Relaxed structures: RhO2

In RhO2, one O atom in 16 was replaced by N or F. All runs used one cell of 24 atoms, in which the atoms and the lattice relaxed.

RhO2 (P42/mnm), relaxed in r2SCAN (VASP):
{"group": "P4_2/mnm", "cell": {"a": 4.488, "c": 3.091}, "sites": [["O", "4g", 0.1933, 0.1933, 0.5], ["Rh", "2a", 0, 0, 0]]}

N substituting for O in RhO2 (P42/mnm), 1 in 16, relaxed in r2SCAN (VASP):
{"group": "Imm2", "cell": {"a": 6.365, "b": 12.357, "c": 6.344}, "sites": [["N", "2a", 0, 0, 0.692], ["O", "2a", 0, 0, 0.3069], ["O", "2b", 0, 0.5, 0.3063], ["O", "2b", 0, 0.5, 0.6935], ["O", "4d", 0, 0.2492, 0.6954], ["O", "4d", 0, 0.2509, 0.307], ["O", "8e", 0.1927, 0.3754, 0.9994], ["O", "8e", 0.1936, 0.1258, 0.9995], ["Rh", "2a", 0, 0, 0.9857], ["Rh", "2b", 0, 0.5, 0.999], ["Rh", "4d", 0, 0.1219, 0.5064], ["Rh", "4d", 0, 0.2506, 0.0012], ["Rh", "4d", 0, 0.3744, 0.5006]]}

N substituting for O in RhO2 (P42/mnm), 1 in 16, relaxed in PBEsol (Quantum ESPRESSO):
{"group": "Imm2", "cell": {"a": 6.346, "b": 12.335, "c": 6.327}, "sites": [["N", "2a", 0, 0, 0.3084], ["O", "2a", 0, 0, 0.6931], ["O", "2b", 0, 0.5, 0.3066], ["O", "2b", 0, 0.5, 0.6932], ["O", "4d", 0, 0.2492, 0.3051], ["O", "4d", 0, 0.2508, 0.6927], ["O", "8e", 0.1924, 0.3755, 0.0007], ["O", "8e", 0.1933, 0.1258, 0.0003], ["Rh", "2a", 0, 0, 0.0142], ["Rh", "2b", 0, 0.5, 0.0008], ["Rh", "4d", 0, 0.1219, 0.4938], ["Rh", "4d", 0, 0.2506, 0.9988], ["Rh", "4d", 0, 0.3745, 0.4994]]}

F substituting for O in RhO2 (P42/mnm), 1 in 16, relaxed in r2SCAN (VASP):
{"group": "Imm2", "cell": {"a": 6.343, "b": 12.4, "c": 6.403}, "sites": [["F", "2a", 0, 0, 0.6988], ["O", "2a", 0, 0, 0.3129], ["O", "2b", 0, 0.5, 0.3046], ["O", "2b", 0, 0.5, 0.6926], ["O", "4d", 0, 0.2514, 0.3042], ["O", "4d", 0, 0.2515, 0.6909], ["O", "8e", 0.193, 0.124, 0.0014], ["O", "8e", 0.1934, 0.3741, 0.9991], ["Rh", "2a", 0, 0, 0.019], ["Rh", "2b", 0, 0.5, 0.9985], ["Rh", "4d", 0, 0.1296, 0.4941], ["Rh", "4d", 0, 0.2494, 0.9974], ["Rh", "4d", 0, 0.3762, 0.4992]]}

F substituting for O in RhO2 (P42/mnm), 1 in 16, relaxed in PBEsol (Quantum ESPRESSO):
{"group": "Imm2", "cell": {"a": 6.326, "b": 12.371, "c": 6.384}, "sites": [["F", "2a", 0, 0, 0.3013], ["O", "2a", 0, 0, 0.6866], ["O", "2b", 0, 0.5, 0.3078], ["O", "2b", 0, 0.5, 0.6954], ["O", "4d", 0, 0.2514, 0.6956], ["O", "4d", 0, 0.2516, 0.3091], ["O", "8e", 0.1927, 0.124, 0.9994], ["O", "8e", 0.1933, 0.3742, 0.0004], ["Rh", "2a", 0, 0, 0.9809], ["Rh", "2b", 0, 0.5, 0.0017], ["Rh", "4d", 0, 0.1294, 0.5056], ["Rh", "4d", 0, 0.2494, 0.0023], ["Rh", "4d", 0, 0.3762, 0.5009]]}
